Computed properties of Hf2ZrSnSe3S5 (P1)

Hf2ZrSnSe3S5 was modelled from Hf3TiSe8 (R-3m) by replacing 33.3% of the Hf by Zr in an ordered pattern, then replacing Ti by Sn, then replacing 62.5% of the Se by S in an ordered pattern.

How was it computed?
r2SCAN+rVV10: meta-GGA DFT (VASP), gave the structure
HSE06: hybrid DFT (VASP), at the r2SCAN+rVV10 geometry
rev-vdW-DF2: plane-wave DFT (VASP), relaxed for itself

Computing times, on virtual CPUs of a shared AMD EPYC server
Method | k-points | One run
r2SCAN+rVV10 (VASP) | 5×5×5 | 4.6 min on 16 CPUs
rev-vdW-DF2 (VASP) | 5×5×5 | 3.2 min on 12 CPUs
HLE17 (VASP) | 5×5×5 | 19 min on 6 CPUs
HSE06 (VASP) | 3×3×3 | 17 min on 16 CPUs
One run is the wall time to compute the 12-atom cell from scratch, at fixed geometry with those k-points, plus any analysis of its bands, orbitals and charges, which differs between methods.

The formation energy's elemental references include the S8 molecule.

Where are the atoms?
The crystal is triclinic (P1). Its primitive cell in extended XYZ format, in Å:
12
Lattice="3.7394 2.173 6.1807 -3.6613 2.1533 6.142 0.0219 -4.2649 6.1423" pbc="T T T"
Sn 0.061 0.016 9.126
S 0.019 0.031 4.518
S 0.072 0.044 14.036
S 0.045 2.144 10.673
S -1.795 -1.059 10.642
S 1.956 1.168 7.818
Se 1.837 -1.025 10.862
Se -1.805 1.149 7.609
Se 0.059 -2.181 7.627
Zr 0.015 -2.132 3.104
Hf 1.897 1.081 3.172
Hf 1.881 3.245 9.319

What does the calculation predict?
Band gap (eV): r2SCAN+rVV10 gives 0.07, HSE06 gives 0.46, rev-vdW-DF2 gives 0.00
Formation energy (eV/atom): r2SCAN+rVV10 gives −1.404, rev-vdW-DF2 gives −1.252
Volume per atom (Å³): r2SCAN+rVV10 gives 24.40, rev-vdW-DF2 gives 24.21

The r2SCAN+rVV10 gap is so narrow that the bands may be crossed or inverted.